Computed properties of AuPZr2O6 (P4/mmm)

This crystal was derived from AuSbZr2O6 (P4/mmm; itself made from PbZrO3 by substitution) by replacing Sb by P.

Structure relaxed by PBEsol in the program VASP. Relaxed separately: the machine-learned potential MACE-MPA-0.

Computing times, on virtual CPUs of a shared server
Method | k-points | One run
PBEsol (VASP) | 8×8×4 | 2.8 min on 1 CPU
MACE-MPA-0 | n/a | under 1 s on 1 CPU
One run is the wall time to compute the 10-atom cell from scratch, at fixed geometry with those k-points, plus any analysis of its bands, orbitals and charges, which differs between methods.

A machine-learned potential finds that this structure, once disturbed, distorts and gains at least 683 meV per atom. The density of states is a broadened average over interpolated bands, and can be 20% or more from the value at the Fermi level itself. The formation energy's elemental references include orthorhombic P.

The crystal is tetragonal, P4/mmm (No. 123), with a = 3.957 Å, c = 8.303 Å. Its sites are O 1a (0, 0, 0), 4i (0, 1/2, 0.187), 1b (0, 0, 1/2); Zr 2g (0, 0, 0.245); P 1c (1/2, 1/2, 0); Au 1d (1/2, 1/2, 1/2).

Property | Method and value
Formation energy (eV/atom) | PBEsol gives −1.620, MACE-MPA-0 gives −1.669
Volume per atom (Å³) | PBEsol gives 13.00, MACE-MPA-0 gives 13.67
Density of states at E_F (states/eV per atom) | PBEsol gives 0.32

It has no band gap in PBEsol, and the states at the Fermi level are mainly O p.

At 0 K, MACE-MPA-0 finds it unstable, with imaginary vibration at the zone centre (down to 417i cm⁻¹).